Relaxed structures: Cs3ClBr2

One point defect at a time was put into Cs3ClBr2: Br-on-Cl antisite; Cs vacancy (next to 3 Br and 3 Cl). The perfect cell has 24 atoms. Its lattice was held, and the atoms relaxed.

Cs3ClBr2 (P-3m1), relaxed in r2SCAN:
{"group": "P-3m1", "cell": {"a": 5.098, "c": 12.495}, "sites": [["Br", "2d", "1/3", "2/3", 0.1721], ["Cl", "1b", 0, 0, 0.5], ["Cs", "1a", 0, 0, 0], ["Cs", "2d", "1/3", "2/3", 0.6559]]}

Cs3ClBr2 (P-3m1), relaxed in r2SCAN+D3(BJ):
{"group": "P-3m1", "cell": {"a": 5.058, "c": 12.394}, "sites": [["Br", "2d", "1/3", "2/3", 0.1723], ["Cl", "1b", 0, 0, 0.5], ["Cs", "1a", 0, 0, 0], ["Cs", "2d", "1/3", "2/3", 0.6556]]}

A neutral Br-on-Cl antisite in Cs3ClBr2 (P-3m1), 24-atom cell, relaxed in r2SCAN:
{"group": "P-3m1", "cell": {"a": 10.196, "c": 12.495}, "sites": [["Br", "1b", 0, 0, 0.5], ["Br", "2d", "1/3", "2/3", 0.1678], ["Br", "6i", 0.1669, 0.3337, 0.8282], ["Cl", "3f", 0, 0.5, 0.5], ["Cs", "1a", 0, 0, 0], ["Cs", "2d", "1/3", "2/3", 0.6558], ["Cs", "3e", 0, 0.5, 0], ["Cs", "6i", 0.1699, 0.3397, 0.3405]]}

A neutral Br-on-Cl antisite in Cs3ClBr2 (P-3m1), 24-atom cell, relaxed in PBEsol:
{"group": "P-3m1", "cell": {"a": 10.025, "c": 12.304}, "sites": [["Br", "1b", 0, 0, 0.5], ["Br", "2d", "1/3", "2/3", 0.1678], ["Br", "6i", 0.1669, 0.3337, 0.8285], ["Cl", "3f", 0, 0.5, 0.5], ["Cs", "1a", 0, 0, 0], ["Cs", "2d", "1/3", "2/3", 0.6562], ["Cs", "3e", 0, 0.5, 0], ["Cs", "6i", 0.1698, 0.3395, 0.3403]]}

A neutral Br-on-Cl antisite in Cs3ClBr2 (P-3m1), 24-atom cell, relaxed in r2SCAN+D3(BJ):
{"group": "P-3m1", "cell": {"a": 10.117, "c": 12.394}, "sites": [["Br", "1b", 0, 0, 0.5], ["Br", "2d", "1/3", "2/3", 0.1676], ["Br", "6i", 0.1668, 0.3337, 0.828], ["Cl", "3f", 0, 0.5, 0.5], ["Cs", "1a", 0, 0, 0], ["Cs", "2d", "1/3", "2/3", 0.6556], ["Cs", "3e", 0, 0.5, 0], ["Cs", "6i", 0.17, 0.34, 0.3407]]}

A neutral Cs vacancy (next to 3 Br and 3 Cl) in Cs3ClBr2 (P-3m1), 24-atom cell, spin-polarized, relaxed in r2SCAN:
{"group": "P3m1", "cell": {"a": 10.196, "c": 12.495}, "sites": [["Br", "1a", 0, 0, 0.8292], ["Br", "1c", "2/3", "1/3", 0.1678], ["Br", "3d", 0.0033, 0.5016, 0.8292], ["Br", "3d", 0.1766, 0.3532, 0.1642], ["Cl", "1b", "1/3", "2/3", 0.5001], ["Cl", "3d", 0.3555, 0.1778, 0.511], ["Cs", "1b", "1/3", "2/3", 0.9885], ["Cs", "1c", "2/3", "1/3", 0.6671], ["Cs", "3d", 0.1628, 0.3257, 0.6457], ["Cs", "3d", 0.3301, 0.1651, 0.0026], ["Cs", "3d", 0.5022, 0.0045, 0.3486]]}

A neutral Cs vacancy (next to 3 Br and 3 Cl) in Cs3ClBr2 (P-3m1), 24-atom cell, spin-polarized, relaxed in PBEsol:
{"group": "P3m1", "cell": {"a": 10.025, "c": 12.304}, "sites": [["Br", "1a", 0, 0, 0.8293], ["Br", "1c", "2/3", "1/3", 0.1672], ["Br", "3d", 0.003, 0.5015, 0.8296], ["Br", "3d", 0.1763, 0.3527, 0.1637], ["Cl", "1b", "1/3", "2/3", 0.5004], ["Cl", "3d", 0.3545, 0.1772, 0.511], ["Cs", "1b", "1/3", "2/3", 0.9891], ["Cs", "1c", "2/3", "1/3", 0.6661], ["Cs", "3d", 0.163, 0.326, 0.6466], ["Cs", "3d", 0.3294, 0.1647, 0.003], ["Cs", "3d", 0.5021, 0.0042, 0.3475]]}

A neutral Cs vacancy (next to 3 Br and 3 Cl) in Cs3ClBr2 (P-3m1), 24-atom cell, spin-polarized, relaxed in r2SCAN+D3(BJ):
{"group": "P3m1", "cell": {"a": 10.117, "c": 12.394}, "sites": [["Br", "1a", 0, 0, 0.829], ["Br", "1c", "2/3", "1/3", 0.1685], ["Br", "3d", 0.0037, 0.5018, 0.8292], ["Br", "3d", 0.1764, 0.3527, 0.1642], ["Cl", "1b", "1/3", "2/3", 0.4997], ["Cl", "3d", 0.355, 0.1775, 0.5105], ["Cs", "1b", "1/3", "2/3", 0.9896], ["Cs", "1c", "2/3", "1/3", 0.6676], ["Cs", "3d", 0.1629, 0.3259, 0.6456], ["Cs", "3d", 0.3299, 0.165, 0.003], ["Cs", "3d", 0.5019, 0.0038, 0.3481]]}
